Relaxed structures: HfSnS4

One point defect at a time was put into HfSnS4: S vacancy (site 4 of 8); Hf-on-Sn antisite (site 1 of 2). The perfect cell has 48 atoms. Its lattice was held, and the atoms relaxed.

HfSnS4 (P3m1), relaxed in r2SCAN+D3(BJ):
{"group": "P3m1", "cell": {"a": 3.645, "c": 23.809}, "sites": [["Hf", "1a", 0, 0, 0.5637], ["Hf", "1c", "2/3", "1/3", 0.8127], ["S", "1a", 0, 0, 0.3738], ["S", "1a", 0, 0, 0.8727], ["S", "1b", "1/3", "2/3", 0.2506], ["S", "1b", "1/3", "2/3", 0.5036], ["S", "1b", "1/3", "2/3", 0.7527], ["S", "1b", "1/3", "2/3", 0.9998], ["S", "1c", "2/3", "1/3", 0.123], ["S", "1c", "2/3", "1/3", 0.6237], ["Sn", "1a", 0, 0, 0.0615], ["Sn", "1c", "2/3", "1/3", 0.3122]]}

HfSnS4 (P3m1), relaxed in rVV10:
{"group": "P3m1", "cell": {"a": 3.703, "c": 23.608}, "sites": [["Hf", "1b", "1/3", "2/3", 0.1874], ["Hf", "1c", "2/3", "1/3", 0.4365], ["S", "1a", 0, 0, 0.0018], ["S", "1a", 0, 0, 0.2484], ["S", "1a", 0, 0, 0.4974], ["S", "1a", 0, 0, 0.7516], ["S", "1b", "1/3", "2/3", 0.3756], ["S", "1b", "1/3", "2/3", 0.8745], ["S", "1c", "2/3", "1/3", 0.1265], ["S", "1c", "2/3", "1/3", 0.6243], ["Sn", "1b", "1/3", "2/3", 0.6879], ["Sn", "1c", "2/3", "1/3", 0.9381]]}

A neutral S vacancy (site 4 of 8) in HfSnS4 (P3m1), 48-atom cell, relaxed in r2SCAN+D3(BJ):
47
Lattice="7.2902 0 0 -3.6451 6.3135 0 0 0 23.8088" pbc="T T T"
S -1.739 3.114 0.025
S 1.891 3.116 0.013
S -3.566 6.267 0.012
S 0.078 6.262 0.025
Sn 1.899 1.008 1.476
Sn 5.547 1.005 1.488
Sn 0.083 4.16 1.501
Sn 3.721 4.163 1.476
S 3.715 2.063 2.945
S 0.084 2.043 2.953
S -1.747 5.217 2.961
S 1.917 5.218 2.953
S 3.945 0.01 5.898
S 5.608 2.891 5.898
S 1.779 3.181 5.979
Sn -2.059 5.397 6.788
Sn 3.622 2.117 7.381
Sn -0.037 2.301 7.654
Sn 1.633 5.194 7.654
S 1.759 1.079 8.798
S 3.589 4.249 8.798
S 5.44 1.067 8.939
S -0.349 4.41 8.864
S 3.602 0.027 11.976
S 7.245 0.025 11.976
S 1.776 3.183 11.972
S 5.422 3.179 11.976
Hf 1.778 1.078 13.401
Hf 5.424 1.077 13.41
Hf -0.044 4.234 13.403
Hf 3.6 4.234 13.401
S -0.043 2.13 14.834
S 3.599 2.13 14.833
S -1.867 5.286 14.831
S 1.778 5.284 14.834
S -1.802 3.144 17.923
S 1.843 3.144 17.924
S -3.625 6.301 17.924
S 0.021 6.301 17.923
Hf 0.021 2.091 19.352
Hf 3.666 2.091 19.352
Hf -1.801 5.248 19.352
Hf 1.844 5.248 19.352
S 1.844 1.039 20.782
S 5.489 1.039 20.782
S 0.021 4.196 20.781
S 3.667 4.196 20.782

A neutral S vacancy (site 4 of 8) in HfSnS4 (P3m1), 48-atom cell, relaxed in rVV10:
47
Lattice="7.4052 0 0 -3.7026 6.4131 0 0 0 23.6077" pbc="T T T"
Sn 1.939 1.021 1.474
Sn 5.646 1.015 1.495
Sn 0.097 4.218 1.514
Sn 3.787 4.222 1.474
S 0.101 2.059 2.996
S 3.779 2.093 2.982
S -1.767 5.295 3.003
S 1.969 5.295 2.996
S 4.043 0.015 5.789
S 5.71 2.903 5.789
S 1.798 3.236 5.884
Sn -2.095 5.484 6.563
Sn 3.66 2.161 7.312
Sn -0.053 2.347 7.624
Sn 1.643 5.284 7.624
S 1.769 1.051 8.719
S 3.676 4.354 8.719
S -0.356 4.48 8.849
S 5.496 1.102 8.926
S 3.65 0.034 11.849
S 7.349 0.031 11.848
S 1.795 3.238 11.842
S 5.497 3.234 11.849
Hf 1.796 1.1 13.28
Hf 5.5 1.099 13.297
Hf -0.054 4.306 13.284
Hf 3.647 4.306 13.28
S -0.052 2.17 14.726
S 3.646 2.17 14.725
S -1.906 5.375 14.721
S 1.797 5.372 14.726
S -1.829 3.193 17.751
S 1.873 3.193 17.752
S -3.681 6.4 17.752
S 0.022 6.399 17.751
Hf 0.023 2.124 19.19
Hf 3.726 2.123 19.189
Hf -1.828 5.33 19.189
Hf 1.874 5.33 19.19
S 1.875 1.054 20.629
S 5.577 1.055 20.631
S 0.023 4.261 20.629
S 3.726 4.261 20.629
S -1.754 3.158 23.605
S 1.925 3.163 23.585
S -3.612 6.36 23.584
S 0.09 6.351 23.605

A neutral Hf-on-Sn antisite (site 1 of 2) in HfSnS4 (P3m1), 48-atom cell, relaxed in r2SCAN+D3(BJ):
{"group": "P3m1", "cell": {"a": 7.29, "c": 23.809}, "sites": [["Hf", "1a", 0, 0, 0.3128], ["Hf", "1a", 0, 0, 0.8126], ["Hf", "1c", "2/3", "1/3", 0.5636], ["Hf", "3d", 0.1668, 0.3335, 0.5637], ["Hf", "3d", 0.5, 0, 0.8126], ["S", "1a", 0, 0, 0.1228], ["S", "1a", 0, 0, 0.6236], ["S", "1b", "1/3", "2/3", 0.2513], ["S", "1b", "1/3", "2/3", 0.5038], ["S", "1b", "1/3", "2/3", 0.7526], ["S", "1b", "1/3", "2/3", 0.9996], ["S", "1c", "2/3", "1/3", 0.3734], ["S", "1c", "2/3", "1/3", 0.8726], ["S", "3d", 0.0005, 0.5002, 0.123], ["S", "3d", 0.1663, 0.3325, 0.3741], ["S", "3d", 0.1667, 0.3333, 0.8726], ["S", "3d", 0.332, 0.166, 0.2508], ["S", "3d", 0.3333, 0.1667, 0.5036], ["S", "3d", 0.3333, 0.1667, 0.7526], ["S", "3d", 0.3338, 0.1669, 0.9998], ["S", "3d", 0.5001, 0.0002, 0.6236], ["Sn", "1c", "2/3", "1/3", 0.0616], ["Sn", "3d", 0.1667, 0.3334, 0.0613], ["Sn", "3d", 0.5001, 0.0002, 0.3123]]}

A neutral Hf-on-Sn antisite (site 1 of 2) in HfSnS4 (P3m1), 48-atom cell, relaxed in rVV10:
{"group": "P3m1", "cell": {"a": 7.405, "c": 23.608}, "sites": [["Hf", "1a", 0, 0, 0.3127], ["Hf", "1a", 0, 0, 0.8125], ["Hf", "1c", "2/3", "1/3", 0.5636], ["Hf", "3d", 0.1668, 0.3336, 0.5636], ["Hf", "3d", 0.5, 0, 0.8125], ["S", "1a", 0, 0, 0.125], ["S", "1a", 0, 0, 0.6245], ["S", "1b", "1/3", "2/3", 0.2491], ["S", "1b", "1/3", "2/3", 0.5029], ["S", "1b", "1/3", "2/3", 0.7515], ["S", "1b", "1/3", "2/3", 0.9979], ["S", "1c", "2/3", "1/3", 0.3754], ["S", "1c", "2/3", "1/3", 0.8734], ["S", "3d", 0.0008, 0.5004, 0.1253], ["S", "3d", 0.165, 0.33, 0.3757], ["S", "3d", 0.1667, 0.3333, 0.8734], ["S", "3d", 0.3295, 0.1648, 0.2489], ["S", "3d", 0.3333, 0.1667, 0.7515], ["S", "3d", 0.3334, 0.1667, 0.5026], ["S", "3d", 0.334, 0.167, 0.9981], ["S", "3d", 0.5001, 0.0002, 0.6245], ["Sn", "1c", "2/3", "1/3", 0.062], ["Sn", "3d", 0.1667, 0.3334, 0.0615], ["Sn", "3d", 0.5001, 0.0002, 0.3123]]}
